Relaxed structures: Sr2ZrVO6

In Sr2ZrVO6, every V atom was replaced by Mn or Nb. Each began in the structure of Sr2ZrVO6, and the atoms and the lattice relaxed within its symmetry.

Sr2ZrNbO6 (P4/mmm), held on the lattice of Sr2ZrVO6, relaxed in PBE:
{"group": "P4/mmm", "cell": {"a": 5.67, "c": 4.056}, "sites": [["Nb", "1b", 0, 0, 0.5], ["O", "1a", 0, 0, 0], ["O", "1c", 0.5, 0.5, 0], ["O", "4k", 0.2457, 0.2457, 0.5], ["Sr", "2f", 0, 0.5, 0], ["Zr", "1d", 0.5, 0.5, 0.5]]}
